Relaxed structures from a DFT study of Zn on Y's site in Y3Al5O12 (Ia-3d)

They can include metastable forms and reference structures, such as a clean host or a free molecule. Learned potentials proposed many of the starting structures, and made any amorphous part.

A periodic cell (Al20O48Y11Zn, charge -3), relaxed in HSE06:
80
Lattice="6.0052 6.0052 -6.0052 6.0052 6.0052 6.0052 6.0052 -6.0052 -6.0052" pbc="T T T"
O 11.404 0.705 -10.382
Al 9.008 -2.995 -9
Al 10.576 0.005 -9.013
O 13.249 2.668 -8.638
O 9.378 1.221 -8.433
Al 12.017 3.046 -7.5
O 8.415 3.333 -7.235
O 7.83 -0.363 -6.631
O 6.618 -4.197 -6.405
O 11.402 1.816 -6.378
O 12.622 4.231 -6.336
Al 9.045 -1.502 -6.031
Al 6.024 -0.009 -6.013
Y 9.028 1.492 -6.013
Al 9.019 4.497 -6.049
Y 15.033 4.519 -6.009
O 6.616 1.781 -5.687
O 7.785 5.633 -5.671
O 13.836 6.377 -5.392
O 10.209 -0.36 -5.346
O 8.414 -2.606 -4.812
O 14.42 2.682 -4.785
O 9.632 3.375 -4.82
Y 6.029 -3.072 -4.481
Al 6.01 2.965 -4.522
Y 12.008 3.009 -4.497
O 6.39 -0.559 -4.217
O 12.348 0.636 -4.19
O 11.659 5.43 -4.225
O 9.618 7.368 -3.705
O 8.689 1.187 -3.638
O 15.383 4.795 -3.59
O 4.775 2.4 -3.384
O 7.245 3.336 -3.385
O 13.208 8.394 -3.375
Y 4.512 0.005 -3.008
Al 7.537 0.004 -3.008
Y 10.517 0.003 -3.008
Al 9.023 3.006 -2.998
Zn 7.513 5.999 -3.003
Al 10.464 6.009 -3.009
Y 13.523 6.01 -3.008
O 4.777 -2.391 -2.631
O 10.826 2.35 -2.645
O 13.207 3.627 -2.642
O 8.687 -1.18 -2.377
O 2.635 1.213 -2.443
O 9.628 4.644 -2.312
O 6.39 0.567 -1.799
O 11.659 6.59 -1.794
O 5.389 5.31 -1.633
Al 11.994 3.028 -1.502
Y 6.029 3.082 -1.538
Y 12.008 9.009 -1.518
O 8.414 2.614 -1.204
O 3.562 3.308 -1.208
O 9.631 8.641 -1.197
O 10.21 0.367 -0.665
O 4.249 -0.373 -0.612
O 11.467 4.21 -0.309
O 7.785 6.387 -0.338
Y 9 4.54 -0.08
Al 6.024 0.017 -0.003
Al 12.013 0.014 -0.004
Al 9.044 1.512 0.015
Al 6.007 6 -0.005
Al 9.02 7.523 0.035
Y 2.995 1.475 0.066
O 5.462 1.805 0.298
O 6.618 4.205 0.389
O 11.403 10.202 0.363
O 10.255 6.386 0.601
O 9.569 2.706 1.197
Al 5.99 2.986 1.49
O 8.64 4.801 2.432
O 4.82 3.659 2.634
Al 3.017 3.003 2.987
Al 9.008 3.005 2.984
Al 7.494 6.009 2.997
O 6.344 5.377 4.18

A periodic cell (Al20O48Y11Zn, charge -2, net moment 1 μB), relaxed in HSE06:
80
Lattice="6.0052 6.0052 -6.0052 6.0052 6.0052 6.0052 6.0052 -6.0052 -6.0052" pbc="T T T"
O 11.555 0.665 -10.301
Al 10.572 0.003 -9.013
O 13.242 2.584 -8.637
O 9.389 1.213 -8.425
Al 12.017 3.035 -7.504
O 8.417 3.343 -7.234
O 7.816 -0.362 -6.626
O 6.62 -4.201 -6.398
O 11.405 1.811 -6.378
O 12.619 4.229 -6.347
Al 9.028 -1.502 -6.024
Al 6.016 -0.006 -6.013
Y 9.023 1.499 -6.016
Al 9.019 4.499 -6.039
Y 15.03 4.516 -6.006
O 6.614 1.783 -5.674
O 7.793 5.63 -5.586
O 10.221 -0.362 -5.39
O 13.821 6.376 -5.395
O 8.411 -2.612 -4.809
O 14.422 2.671 -4.788
O 9.63 3.374 -4.814
Y 6.033 -3.056 -4.487
Al 6.012 2.978 -4.517
Y 12.011 3.011 -4.5
O 6.386 -0.576 -4.217
O 12.356 0.629 -4.197
O 11.647 5.42 -4.217
O 9.48 7.295 -3.67
O 8.68 1.194 -3.632
O 15.393 4.8 -3.597
O 4.784 2.399 -3.379
O 7.237 3.431 -3.385
O 13.219 8.396 -3.376
Y 4.509 0.004 -3.008
Al 7.53 0.004 -3.008
Y 10.52 0.004 -3.007
Al 3.009 3.009 -2.998
Al 9.009 3.019 -3.006
Zn 7.517 6.005 -3.013
Al 10.465 6.009 -3.008
Y 13.52 6.009 -3.007
Al 9.008 8.999 -3.01
O 4.784 -2.391 -2.637
O 10.813 2.387 -2.64
O 13.219 3.623 -2.641
O 8.68 -1.186 -2.384
O 2.637 1.214 -2.426
O 9.48 4.723 -2.346
O 6.386 0.583 -1.799
O 11.647 6.598 -1.799
O 5.548 5.347 -1.719
Al 12.008 3.021 -1.501
Y 6.032 3.064 -1.53
Y 12.012 9.007 -1.514
O 8.411 2.62 -1.207
O 3.589 3.338 -1.212
O 9.63 8.644 -1.201
O 4.242 -0.369 -0.614
O 10.222 0.371 -0.625
O 7.793 6.387 -0.427
O 11.44 4.214 -0.336
Y 8.998 4.535 -0.061
Al 0.017 0.005 0.006
Al 6.016 0.013 -0.003
Y 2.992 1.479 0.05
Al 9.028 1.509 0.008
Al 6.022 6.008 -0.017
Al 9.019 7.519 0.024
O 5.434 1.799 0.325
O 6.62 4.209 0.382
O 11.405 10.207 0.362
O 10.248 6.383 0.604
O 9.595 2.674 1.202
Al 6.002 2.992 1.49
O 8.643 4.799 2.416
O 4.808 3.625 2.63
Al 9.014 3.004 2.987
Al 7.501 6.009 2.997
O 6.351 5.383 4.187

A periodic cell (Al20O48Y11Zn, net moment 1 μB), relaxed in DD-RSH-CAM:
80
Lattice="6.0052 6.0052 -6.0052 6.0052 6.0052 6.0052 6.0052 -6.0052 -6.0052" pbc="T T T"
O 11.727 0.595 -10.245
Al 10.598 -0.003 -9.029
Al 14.995 2.992 -9.009
O 13.221 2.453 -8.598
O 9.413 1.192 -8.45
Al 11.997 3.018 -7.486
O 8.455 3.317 -7.241
O 7.8 -0.361 -6.61
O 6.594 -4.222 -6.38
O 11.413 1.803 -6.351
O 12.584 4.221 -6.347
Al 9.141 4.414 -6.091
Al 9.005 -1.497 -6.013
Y 9.007 1.473 -6.001
Y 14.993 4.499 -6.011
O 6.576 1.781 -5.684
O 7.745 5.524 -5.697
O 10.226 -0.373 -5.432
O 13.794 6.365 -5.4
O 8.416 -2.635 -4.804
O 14.429 2.659 -4.788
O 9.623 3.369 -4.803
Y 6.022 -3.038 -4.495
Al 5.989 2.982 -4.529
Y 12.01 3.006 -4.486
O 6.382 -0.584 -4.22
O 12.365 0.585 -4.187
O 11.608 5.426 -4.211
O 8.68 1.18 -3.613
O 15.412 4.805 -3.587
O 9.236 7.158 -3.623
O 4.782 2.408 -3.375
O 7.222 3.44 -3.417
O 13.222 8.412 -3.373
Y 4.519 0.014 -3.029
Al 7.515 0 -3.009
Y 10.503 0.004 -3.011
Al 3.017 3.018 -3.006
Al 8.973 3.033 -3.005
Al 10.419 5.981 -3.01
Y 13.513 6.008 -3.007
O 4.801 -2.407 -2.636
O 10.794 2.427 -2.633
O 13.225 3.603 -2.638
Zn 7.509 6.347 -2.589
O 8.652 -1.214 -2.411
O 2.644 1.217 -2.404
O 9.304 4.793 -2.365
O 6.378 0.58 -1.796
O 5.745 5.455 -1.804
O 11.605 6.579 -1.816
Y 6.056 3.049 -1.548
Al 12.012 3.008 -1.501
Y 11.991 8.979 -1.516
O 8.397 2.627 -1.204
O 3.599 3.374 -1.209
O 9.598 8.631 -1.214
O 4.219 -0.348 -0.599
O 10.182 0.371 -0.592
O 7.799 6.416 -0.518
O 11.432 4.206 -0.353
Al 6.009 0.016 0.005
Al 11.892 0.023 0.01
Y 3.032 1.542 -0.013
Al 8.979 1.51 0.01
Y 9.007 4.512 -0.039
Al 6.016 6.009 0.007
Al 12.004 5.995 -0.015
Al 9.033 7.521 0.031
O 5.407 1.802 0.346
O 11.38 10.208 0.347
O 6.608 4.217 0.366
O 10.227 6.366 0.598
O 9.6 2.644 1.2
Al 6.012 2.999 1.487
O 8.649 4.8 2.431
O 4.787 3.56 2.627
Al 9.025 2.986 2.981
Al 7.516 6.009 3.015
O 6.39 5.418 4.249

A periodic cell (Al20O48Y11Zn, charge -1), relaxed in DD-RSH-CAM:
80
Lattice="6.0052 6.0052 -6.0052 6.0052 6.0052 6.0052 6.0052 -6.0052 -6.0052" pbc="T T T"
O 11.747 0.59 -10.203
Al 10.596 -0.002 -9.012
Al 14.984 2.981 -9
O 13.219 2.523 -8.625
O 9.407 1.195 -8.437
Al 12.005 3.025 -7.499
O 8.431 3.336 -7.228
O 7.8 -0.362 -6.611
O 6.601 -4.206 -6.384
O 11.415 1.808 -6.367
O 12.591 4.223 -6.343
Al 9.011 -1.505 -6.019
Y 9.018 1.491 -6.014
Al 9.015 4.494 -6.032
Y 15.027 4.508 -6.001
Al 6.037 5.993 -5.987
O 6.585 1.782 -5.672
O 7.801 5.62 -5.533
O 10.23 -0.368 -5.449
O 13.807 6.366 -5.408
O 8.416 -2.627 -4.805
O 14.434 2.665 -4.789
O 9.606 3.362 -4.815
Y 6.03 -3.042 -4.487
Al 6 2.98 -4.515
Y 12.003 3.009 -4.494
O 6.374 -0.583 -4.213
O 12.356 0.605 -4.2
O 11.611 5.43 -4.204
O 8.668 1.191 -3.611
O 15.412 4.807 -3.581
O 9.273 7.196 -3.593
O 4.787 2.401 -3.372
O 7.215 3.482 -3.39
O 13.221 8.404 -3.368
Al 3.013 -3.008 -3.012
Y 4.503 -0.001 -3.007
Al 7.516 -0.001 -3.007
Y 10.515 -0.001 -3.005
Al 3.013 3.006 -2.999
Al 8.979 3.023 -3.019
Zn 7.509 6.012 -2.983
Al 10.426 6.003 -3.004
Y 13.51 6.002 -3.006
O 4.787 -2.405 -2.638
O 10.792 2.441 -2.638
O 13.222 3.604 -2.643
O 8.669 -1.191 -2.401
O 2.635 1.207 -2.423
O 9.275 4.81 -2.413
O 6.376 0.582 -1.798
O 5.741 5.414 -1.811
O 11.613 6.581 -1.807
Y 6.028 3.039 -1.528
Al 12.01 3.013 -1.501
Y 12.001 9.004 -1.513
O 8.415 2.626 -1.207
O 3.593 3.359 -1.215
O 9.606 8.647 -1.2
O 4.224 -0.368 -0.604
O 10.229 0.366 -0.561
O 7.802 6.39 -0.493
O 11.422 4.213 -0.359
Al 5.998 0.006 0.002
Y 2.979 1.479 0.036
Al 9.012 1.506 0.008
Y 8.988 4.524 -0.04
Al 6.037 6.016 -0.023
Al 12.003 5.998 -0.008
Al 9.015 7.517 0.018
O 5.417 1.791 0.354
O 6.602 4.204 0.371
O 11.416 10.202 0.358
O 10.227 6.372 0.596
O 9.6 2.645 1.209
Al 6.005 2.991 1.494
O 8.64 4.796 2.417
O 4.786 3.561 2.631
Al 7.5 6.004 2.999
O 6.348 5.399 4.191

A periodic cell (Al20O48Y11Zn, charge -2, net moment 1 μB), relaxed in DD-RSH-CAM:
80
Lattice="6.0052 6.0052 -6.0052 6.0052 6.0052 6.0052 6.0052 -6.0052 -6.0052" pbc="T T T"
O 11.565 0.647 -10.292
Al 10.567 0.004 -9.013
O 13.239 2.602 -8.641
O 9.385 1.211 -8.438
Al 12.019 3.038 -7.505
O 8.431 3.34 -7.23
O 7.819 -0.359 -6.611
O 6.605 -4.198 -6.393
O 11.422 1.814 -6.379
O 12.604 4.227 -6.343
Al 9.027 -1.501 -6.023
Al 6.015 -0.005 -6.012
Y 9.028 1.497 -6.009
Al 9.017 4.5 -6.041
Y 15.032 4.515 -6.011
O 6.599 1.787 -5.678
O 7.795 5.636 -5.604
O 10.22 -0.361 -5.404
O 13.824 6.373 -5.41
O 8.425 -2.617 -4.812
O 14.437 2.673 -4.79
O 9.614 3.375 -4.818
Y 6.027 -3.055 -4.486
Al 6.013 2.975 -4.516
Y 12.008 3.006 -4.502
O 6.385 -0.56 -4.216
O 12.353 0.614 -4.195
O 11.651 5.435 -4.214
O 9.47 7.288 -3.652
O 8.681 1.191 -3.617
O 15.39 4.802 -3.582
O 4.786 2.413 -3.378
O 7.234 3.413 -3.38
O 13.217 8.411 -3.371
Y 4.514 0.004 -3.008
Al 7.53 0.004 -3.008
Y 10.517 0.004 -3.008
Al 3.009 3.009 -2.999
Al 9.007 3.018 -3.005
Zn 7.518 6.004 -3.014
Al 10.468 6.009 -3.008
Y 13.521 6.009 -3.008
O 4.786 -2.405 -2.637
O 10.815 2.402 -2.643
O 13.217 3.607 -2.645
O 8.682 -1.183 -2.398
O 2.64 1.211 -2.443
O 9.47 4.73 -2.365
O 6.385 0.567 -1.8
O 11.65 6.583 -1.801
O 5.559 5.365 -1.728
Al 12.008 3.019 -1.503
Y 6.027 3.063 -1.529
Y 12.007 9.012 -1.514
O 8.425 2.625 -1.204
O 3.575 3.34 -1.211
O 9.613 8.643 -1.198
O 4.238 -0.367 -0.6
O 10.22 0.369 -0.61
O 7.796 6.381 -0.41
O 11.455 4.212 -0.338
Y 9.003 4.531 -0.062
Al 0.017 0.006 0.006
Al 6.015 0.013 -0.003
Al 9.027 1.509 0.007
Al 6.023 6.007 -0.017
Al 9.017 7.518 0.025
Y 2.998 1.482 0.051
O 5.45 1.801 0.327
O 6.605 4.205 0.377
O 11.422 10.204 0.363
O 10.244 6.38 0.589
O 9.58 2.674 1.201
Al 6.003 2.994 1.492
O 8.645 4.802 2.433
O 4.81 3.611 2.632
Al 3.002 2.994 2.995
Al 9.014 3.005 2.989
Al 7.5 6.009 2.997
O 6.349 5.399 4.184

A periodic cell (Al20O48Y11Zn, charge -3), relaxed in DD-RSH-CAM:
80
Lattice="6.0052 6.0052 -6.0052 6.0052 6.0052 6.0052 6.0052 -6.0052 -6.0052" pbc="T T T"
O 11.403 0.685 -10.377
Al 9.008 -2.996 -8.998
Al 10.563 0.004 -9.012
O 13.248 2.689 -8.639
O 9.37 1.221 -8.447
Al 12.017 3.048 -7.502
O 8.431 3.332 -7.234
O 7.832 -0.362 -6.615
O 6.601 -4.198 -6.402
O 11.415 1.823 -6.377
O 12.607 4.23 -6.335
Al 9.019 4.498 -6.052
Al 9.043 -1.502 -6.028
Al 6.023 -0.011 -6.012
Y 9.025 1.492 -6.013
Y 15.031 4.518 -6.009
O 6.601 1.782 -5.688
O 7.785 5.634 -5.691
O 10.205 -0.357 -5.358
O 13.838 6.375 -5.407
O 8.432 -2.61 -4.812
O 14.435 2.683 -4.786
O 9.619 3.373 -4.826
Y 6.032 -3.08 -4.479
Al 6.011 2.963 -4.52
Y 12.01 3.009 -4.498
O 6.388 -0.545 -4.214
O 12.342 0.622 -4.184
O 11.669 5.443 -4.225
O 9.617 7.363 -3.686
O 8.694 1.183 -3.625
O 15.374 4.795 -3.576
O 4.777 2.414 -3.38
O 7.245 3.316 -3.385
O 13.206 8.409 -3.374
Y 4.511 0.005 -3.008
Al 7.538 0.004 -3.008
Y 10.516 0.004 -3.008
Al 9.026 3.006 -3.001
Zn 7.514 5.998 -3.003
Al 10.477 6.009 -3.009
Y 13.523 6.01 -3.007
O 4.779 -2.405 -2.636
O 10.831 2.363 -2.648
O 13.204 3.611 -2.643
O 2.636 1.211 -2.457
O 8.692 -1.176 -2.39
O 9.628 4.649 -2.333
O 6.389 0.553 -1.802
O 11.667 6.577 -1.794
O 5.389 5.33 -1.637
Al 11.996 3.025 -1.501
Y 6.032 3.091 -1.541
Y 12.011 9.008 -1.516
O 8.432 2.618 -1.204
O 3.547 3.308 -1.203
O 9.619 8.643 -1.191
O 10.206 0.363 -0.653
O 4.247 -0.369 -0.599
O 11.482 4.206 -0.308
O 7.785 6.387 -0.317
Y 8.998 4.544 -0.089
Al 6.023 0.019 -0.005
Al 12.01 0.011 -0.005
Al 9.043 1.511 0.012
Al 6.004 6.003 -0.004
Al 9.019 7.522 0.038
Y 2.993 1.472 0.074
O 5.477 1.809 0.297
O 6.601 4.206 0.385
O 11.416 10.196 0.361
O 10.252 6.383 0.588
O 9.554 2.706 1.192
Al 5.992 2.989 1.49
O 8.642 4.803 2.446
O 4.825 3.645 2.638
Al 3.019 3.003 2.989
Al 9.008 3.006 2.982
Al 7.494 6.009 2.997
O 6.338 5.39 4.175

A periodic cell (Al20O48Y11Zn, net moment 1 μB), relaxed in DD-RSH-CAM:
80
Lattice="6.0052 6.0052 -6.0052 6.0052 6.0052 6.0052 6.0052 -6.0052 -6.0052" pbc="T T T"
O 11.736 0.637 -10.194
Al 10.579 -0.006 -9.029
Al 9.017 2.983 -9.007
Al 14.991 3.004 -8.988
O 13.199 2.519 -8.604
O 9.403 1.187 -8.432
Al 11.971 3.059 -7.485
O 8.435 3.327 -7.238
O 7.795 -0.382 -6.602
O 6.589 -4.192 -6.391
O 11.419 1.804 -6.379
O 12.593 4.231 -6.342
Al 9.008 -1.524 -6.013
Y 9.018 1.477 -6.032
Al 9.015 4.485 -6.036
Y 15.037 4.505 -5.994
Al 6.045 5.995 -5.99
O 6.593 1.78 -5.664
O 7.799 5.629 -5.618
O 10.232 -0.388 -5.442
O 13.816 6.367 -5.414
O 8.425 -2.661 -4.791
O 14.429 2.647 -4.797
O 9.59 3.342 -4.812
Y 6.004 -3.008 -4.515
Al 6.026 2.987 -4.506
Y 12.006 3.001 -4.509
O 6.368 -0.601 -4.221
O 12.375 0.598 -4.227
O 11.631 5.458 -4.212
O 8.674 1.148 -3.619
O 15.412 4.8 -3.598
O 9.194 7.12 -3.507
O 4.797 2.412 -3.372
O 7.255 3.442 -3.364
O 13.227 8.408 -3.375
Y 4.506 0.013 -2.999
Al 7.51 -0.026 -3.011
Y 10.523 -0.046 -3.028
Al 8.963 2.891 -3.048
Al 3.015 3.003 -3.007
Y 13.539 5.998 -3.012
Al 10.507 6.091 -3.039
O 10.78 2.439 -2.651
O 13.214 3.603 -2.657
Zn 7.317 6.497 -2.742
O 4.779 -2.397 -2.646
O 8.661 -1.213 -2.408
O 2.633 1.206 -2.421
O 9.513 4.71 -2.364
O 6.386 0.58 -1.804
O 5.72 5.444 -1.809
O 11.638 6.61 -1.812
Y 6.033 3.035 -1.532
Al 12.003 3.014 -1.515
Y 12.025 9.019 -1.501
O 8.439 2.637 -1.2
O 3.589 3.36 -1.224
O 9.605 8.649 -1.206
O 4.235 -0.377 -0.603
O 10.24 0.359 -0.57
O 7.813 6.384 -0.595
O 11.392 4.223 -0.39
Al 6.009 0.014 -0.007
Y 2.957 1.465 -0.014
Al 9.026 1.495 0.002
Al 6.016 6.012 -0.021
Al 12.002 6.005 -0.008
Al 9.02 7.514 0.003
Y 8.959 4.504 0.08
O 5.408 1.789 0.358
O 6.606 4.21 0.372
O 11.434 10.212 0.374
O 10.213 6.363 0.595
O 9.604 2.632 1.219
Al 6.01 2.985 1.491
O 8.637 4.793 2.403
O 4.778 3.525 2.626
Al 7.5 6.005 2.997
O 6.336 5.388 4.162

A periodic cell (Al20O48Y11Zn, charge +1, net moment 2 μB), relaxed in DD-RSH-CAM:
80
Lattice="6.0052 6.0052 -6.0052 6.0052 6.0052 6.0052 6.0052 -6.0052 -6.0052" pbc="T T T"
O 11.51 0.64 -10.305
Al 8.997 -3.003 -8.986
Al 10.514 -0.047 -8.931
O 13.209 2.425 -8.629
O 9.395 1.19 -8.404
Al 11.991 3.014 -7.504
O 8.43 3.344 -7.227
O 7.795 -0.366 -6.603
O 6.595 -4.207 -6.36
O 11.427 1.783 -6.385
O 12.596 4.212 -6.368
Al 9.005 -1.508 -6.02
Y 9.011 1.504 -6.023
Al 8.999 4.494 -6.01
Y 15.003 4.514 -6.017
Al 11.994 5.995 -5.994
O 6.564 1.77 -5.692
O 10.236 -0.366 -5.479
O 7.744 5.61 -5.538
O 13.803 6.363 -5.414
O 8.409 -2.623 -4.794
O 14.445 2.669 -4.778
O 9.627 3.365 -4.797
Al 5.872 2.928 -4.604
Y 6.056 -2.905 -4.508
Y 12.029 3.004 -4.513
O 6.373 -0.584 -4.209
O 12.364 0.597 -4.225
O 11.619 5.409 -4.211
O 8.624 1.241 -3.591
O 15.394 4.79 -3.56
O 9.294 7.204 -3.555
O 7.27 3.313 -3.489
O 4.791 2.409 -3.357
O 13.227 8.413 -3.381
Al 3.015 -3.01 -3.01
Al 9.007 -3 -3.003
Y 4.49 -0.017 -2.976
Al 7.499 0.013 -2.994
Y 10.505 -0.016 -3.046
Al 9.127 3.015 -2.978
Al 10.442 5.979 -3.015
Y 13.491 6 -3.01
O 4.8 -2.398 -2.652
O 10.829 2.406 -2.636
O 13.224 3.6 -2.639
Zn 7.69 6.393 -2.498
O 8.646 -1.196 -2.421
O 2.626 1.204 -2.422
O 9.292 4.786 -2.394
O 5.859 5.443 -1.944
O 6.362 0.602 -1.787
O 11.612 6.579 -1.819
Y 5.996 2.957 -1.47
Al 12.03 3.005 -1.496
Y 12.008 8.985 -1.546
O 8.426 2.63 -1.215
O 3.616 3.359 -1.205
O 9.597 8.646 -1.205
O 4.206 -0.364 -0.581
O 10.238 0.364 -0.572
O 7.822 6.411 -0.495
O 11.42 4.22 -0.376
Y 2.954 1.466 0.047
Al 9.011 1.497 0.002
Y 9.011 4.501 -0.011
Al 6.035 6.021 0.005
Al 12 6.001 -0.029
Al 9.049 7.532 0.047
O 6.583 4.215 0.338
O 11.401 10.211 0.337
O 5.414 1.788 0.368
O 10.236 6.372 0.608
O 9.626 2.619 1.212
Al 6.01 3.002 1.49
O 8.642 4.786 2.396
O 4.787 3.58 2.618
Al 7.508 6.002 2.971
O 6.338 5.394 4.143
Al 6.049 5.968 5.884

A periodic cell (Al20O48Y11Zn, charge +3, net moment 2 μB), relaxed in DD-RSH-CAM:
80
Lattice="6.0052 6.0052 -6.0052 6.0052 6.0052 6.0052 6.0052 -6.0052 -6.0052" pbc="T T T"
O 11.473 0.613 -10.318
Al 9.027 -2.978 -9.009
Al 9.013 2.988 -9.001
Al 10.495 -0.057 -8.915
O 13.175 2.476 -8.633
O 9.394 1.194 -8.401
Al 11.954 3.033 -7.492
O 8.456 3.332 -7.198
O 7.79 -0.369 -6.599
O 11.451 1.764 -6.394
O 12.551 4.223 -6.352
O 6.645 -4.319 -6.317
Y 14.944 4.508 -6.056
Al 8.999 -1.498 -6.002
Y 9.012 1.458 -6.043
Al 11.992 6.007 -5.983
Al 9.087 4.359 -5.936
O 6.559 1.812 -5.679
O 10.24 -0.378 -5.453
O 13.775 6.392 -5.448
O 7.676 5.024 -4.98
O 8.413 -2.64 -4.794
O 14.473 2.657 -4.788
O 9.742 3.247 -4.764
Al 5.929 3.073 -4.65
Y 6.043 -2.889 -4.503
Y 12.08 2.952 -4.502
O 6.373 -0.591 -4.22
O 12.39 0.582 -4.214
O 11.645 5.455 -4.218
O 7.344 4.02 -3.981
O 8.616 1.214 -3.587
O 15.378 4.793 -3.557
O 9.192 7.114 -3.546
O 4.922 2.516 -3.356
O 13.229 8.418 -3.373
Y 10.509 -0.068 -3.075
Al 10.523 6.1 -3.062
Al 8.978 -2.987 -2.99
Y 4.503 -0.003 -3.01
Al 7.481 0.002 -2.986
Al 9.189 2.855 -3.031
Y 13.512 5.999 -3.013
O 4.779 -2.381 -2.657
O 10.866 2.346 -2.602
O 13.248 3.562 -2.619
Zn 7.504 6.535 -2.479
O 8.629 -1.208 -2.422
O 2.684 1.229 -2.422
O 9.552 4.694 -2.392
O 5.822 5.464 -1.898
O 6.324 0.584 -1.777
O 11.625 6.615 -1.811
Al 12.072 2.946 -1.475
Y 5.991 2.995 -1.452
Y 12.006 8.973 -1.546
O 8.367 2.693 -1.318
O 3.629 3.373 -1.192
O 9.57 8.623 -1.24
O 10.152 0.403 -0.659
O 4.087 -0.35 -0.488
O 7.846 6.382 -0.532
O 11.426 4.187 -0.398
Al 11.827 -0.024 -0.152
Al 8.946 1.53 -0.059
Y 3.018 1.555 -0.01
Al 6.036 6.02 0.011
Al 12.006 6.015 -0.018
Al 9.065 7.523 0.026
Y 8.972 4.509 0.109
O 11.28 10.253 0.244
O 5.379 1.815 0.367
O 6.601 4.217 0.359
O 10.236 6.353 0.618
O 9.594 2.607 1.182
Al 6.014 3.01 1.502
O 8.641 4.79 2.409
O 4.773 3.559 2.623
Al 7.533 6.025 3.001
O 6.396 5.424 4.213

A periodic cell (Al20O48Y11Zn, charge +2, net moment 1 μB), relaxed in DD-RSH-CAM:
80
Lattice="6.0052 6.0052 -6.0052 6.0052 6.0052 6.0052 6.0052 -6.0052 -6.0052" pbc="T T T"
O 11.66 0.63 -10.264
Al 9.037 -2.97 -9.022
Al 10.572 -0.013 -9.04
Al 9.006 2.984 -9.007
O 13.183 2.51 -8.618
O 9.411 1.193 -8.436
Al 11.957 3.044 -7.493
O 8.465 3.315 -7.202
O 7.794 -0.372 -6.599
O 6.667 -4.286 -6.351
O 11.449 1.764 -6.403
O 12.544 4.227 -6.342
Y 9.041 1.436 -6.066
Al 8.998 -1.505 -5.992
Y 14.953 4.516 -6.045
Al 11.991 6.015 -5.981
Al 9.118 4.332 -5.946
O 6.562 1.811 -5.675
O 10.237 -0.387 -5.43
O 13.77 6.4 -5.446
O 7.738 4.94 -4.959
O 8.417 -2.649 -4.788
O 14.467 2.648 -4.804
O 9.77 3.217 -4.778
Al 5.944 3.067 -4.634
Y 5.988 -3.019 -4.502
Y 12.083 2.939 -4.505
O 6.364 -0.582 -4.221
O 12.392 0.577 -4.205
O 11.645 5.469 -4.215
O 7.389 3.965 -3.946
O 8.62 1.209 -3.582
O 15.397 4.799 -3.593
O 9.185 7.118 -3.558
O 4.92 2.515 -3.352
O 13.219 8.415 -3.359
Al 10.52 6.115 -3.058
Al 8.97 -2.989 -2.989
Y 10.516 -0.053 -3.032
Y 4.502 -0.012 -3.024
Al 7.478 -0.005 -2.991
Al 9.175 2.859 -3.044
Y 13.537 5.999 -3.008
O 4.766 -2.386 -2.651
Zn 7.338 6.518 -2.652
O 10.864 2.37 -2.599
O 13.254 3.58 -2.636
O 8.635 -1.201 -2.416
O 2.689 1.235 -2.426
O 9.562 4.694 -2.4
O 6.319 0.574 -1.776
O 5.743 5.412 -1.839
O 11.63 6.612 -1.806
Al 12.08 2.973 -1.481
Y 12.01 8.995 -1.522
Y 5.967 3.031 -1.446
O 8.355 2.701 -1.328
O 3.611 3.365 -1.192
O 9.58 8.641 -1.239
O 10.145 0.416 -0.652
O 7.822 6.383 -0.602
O 4.087 -0.353 -0.493
O 11.423 4.183 -0.384
Al 8.935 1.543 -0.062
Al 11.807 0.03 -0.006
Y 3.008 1.554 -0.01
Al 6.025 6.005 -0.017
Al 12.003 6.002 -0.006
Al 9.038 7.516 -0.013
Y 8.956 4.525 0.091
O 11.281 10.256 0.281
O 5.375 1.824 0.367
O 6.609 4.213 0.38
O 10.214 6.358 0.606
O 9.544 2.645 1.171
Al 6.01 3.008 1.514
O 8.627 4.797 2.426
O 4.781 3.568 2.639
Al 7.524 6.028 3.034
O 6.398 5.445 4.273
